Computed properties of WTaNbRu3 (P4mm)

WTaNbRu3 was built from TiTaNbRu3 (P4mm; itself made from NbRu by substitution) by replacing Ti by W.

The geometry is from r2SCAN (our DFT code, 500 eV cutoff) under symmetry constraints. Values from PBEsol (our DFT code) follow a separate relaxation.

Computing times, on virtual CPUs of a shared AMD EPYC server
Method | k-points | One run
r2SCAN (our DFT code) | 13×13×4 | 56 s on 1 CPU
PBEsol (our DFT code) | 13×13×4 | 56 s on 1 CPU
OFR2 (VASP) | 13×13×4 | not given
r2SCAN+rVV10 (our DFT code) | 13×13×4 | 53 s on 1 CPU
HSE12 (our DFT code) | 11×11×3 | 2.7 min on 4 CPUs
HSE06 (our DFT code) | 11×11×3 | 1.7 min on 4 CPUs
One run is the wall time to compute the 6-atom cell from scratch, at fixed geometry with those k-points, plus any analysis of its bands, orbitals and charges, which differs between methods.

A machine-learned potential finds that this structure, once disturbed, distorts and gains at least 31 meV per atom. The plasma energy is the unscreened one, from the bands' slopes on the Fermi surface, which was sampled on a fine grid of its own, and not on the k-mesh. It is not the plasmon's energy, which is shifted by transitions between bands. Among metals that have been measured, Drude fits to optical data mostly come within 10% of such values for simple and noble metals. They are up to about 40% lower for transition metals and their compounds, and lower still for strongly correlated ones. The mean over directions is a root mean square, and can be far from the value in any one direction: here the values in the basal plane and along c differ by a factor of up to 1.6. Spin-orbit coupling can matter with Ta and W: in tests on metals with 5d elements, it lowered the plasma energy by 5% typically and 17% at most. The product ρλ of resistivity and mean free path follows from the Fermi surface alone, which was sampled on a fine grid of its own, and not on the k-mesh. It assumes one mean free path λ for all electrons, and gives neither ρ nor λ by itself. The smaller it is, the less resistivity a thin film's or wire's surfaces add. As a guide to real films it is rough: among metals that have been measured, fits to resistivity against thickness match it for some, and are larger for most, at times tenfold. The mean over directions is a harmonic one, and can be far from the value in any one direction: here the values in the basal plane and along c differ by a factor of up to 2.0. Spin-orbit coupling can matter with Ta and W: in tests on W and Pt, it raised ρλ by 10 to 25%.

The crystal is tetragonal (P4mm). Its primitive cell in extended XYZ format, in Å:
6
Lattice="2.9905 0 0 0 2.9905 0 0 0 10.4527" pbc="T T T"
W 0 0 3.48
Nb 0 0 7
Ru 1.495 1.495 1.698
Ru 1.495 1.495 5.018
Ru 1.495 1.495 8.913
Ta 0 0 0.024

Property | Method and value
Formation energy (eV/atom) | r2SCAN gives −0.131, PBEsol gives −0.091
Volume per atom (Å³) | r2SCAN gives 15.58, PBEsol gives 15.25
Drude plasma energy (mean over directions), in eV | r2SCAN gives 4.84, PBEsol gives 5.60
Resistivity times mean free path, ρλ (mean over directions), in 10⁻¹⁶ Ω m² | r2SCAN gives 10.0, PBEsol gives 7.4

It has no band gap in r2SCAN. It has none in HSE12 or HSE06 either.

At 0 K, PBEsol finds no imaginary vibration at the zone centre, though the machine-learned potential MACE-MPA-0 finds it unstable, with imaginary vibration in a supercell of 24 atoms (down to 44i cm⁻¹).